Relaxed structures: InGa3Sb4

In InGa3Sb4, every Sb atom was replaced by N, P or As. Each began in the structure of InGa3Sb4, and the atoms and the lattice relaxed within its symmetry.

InGa3Sb4 (Pmm2), relaxed in r2SCAN:
{"group": "Pmm2", "cell": {"a": 4.41, "b": 8.835, "c": 6.228}, "sites": [["Ga", "1b", 0, 0.5, 0.9985], ["Ga", "2h", 0.5, 0.2576, 0.4998], ["In", "1a", 0, 0, 0.0003], ["Sb", "1c", 0.5, 0, 0.2764], ["Sb", "1d", 0.5, 0.5, 0.242], ["Sb", "2g", 0, 0.2613, 0.7416]]}

InGa3Sb4 (Pmm2), relaxed in PBEsol:
{"group": "Pmm2", "cell": {"a": 4.392, "b": 8.814, "c": 6.203}, "sites": [["Ga", "1b", 0, 0.5, 0.9987], ["Ga", "2h", 0.5, 0.2575, 0.4995], ["In", "1a", 0, 0, 0.9996], ["Sb", "1c", 0.5, 0, 0.2765], ["Sb", "1d", 0.5, 0.5, 0.2424], ["Sb", "2g", 0, 0.2613, 0.7419]]}

InGa3P4 (Pmm2), relaxed in r2SCAN:
{"group": "Pmm2", "cell": {"a": 3.927, "b": 7.877, "c": 5.568}, "sites": [["Ga", "1b", 0, 0.5, 0.9981], ["Ga", "2h", 0.5, 0.2585, 0.4998], ["In", "1a", 0, 0, 0.9999], ["P", "1c", 0.5, 0, 0.2818], ["P", "1d", 0.5, 0.5, 0.2413], ["P", "2g", 0, 0.2636, 0.7397]]}

InGa3As4 (Pmm2), relaxed in r2SCAN:
{"group": "Pmm2", "cell": {"a": 4.08, "b": 8.18, "c": 5.774}, "sites": [["As", "1c", 0.5, 0, 0.28], ["As", "1d", 0.5, 0.5, 0.2414], ["As", "2g", 0, 0.2627, 0.7403], ["Ga", "1b", 0, 0.5, 0.998], ["Ga", "2h", 0.5, 0.2582, 0.4998], ["In", "1a", 0, 0, 0.0004]]}
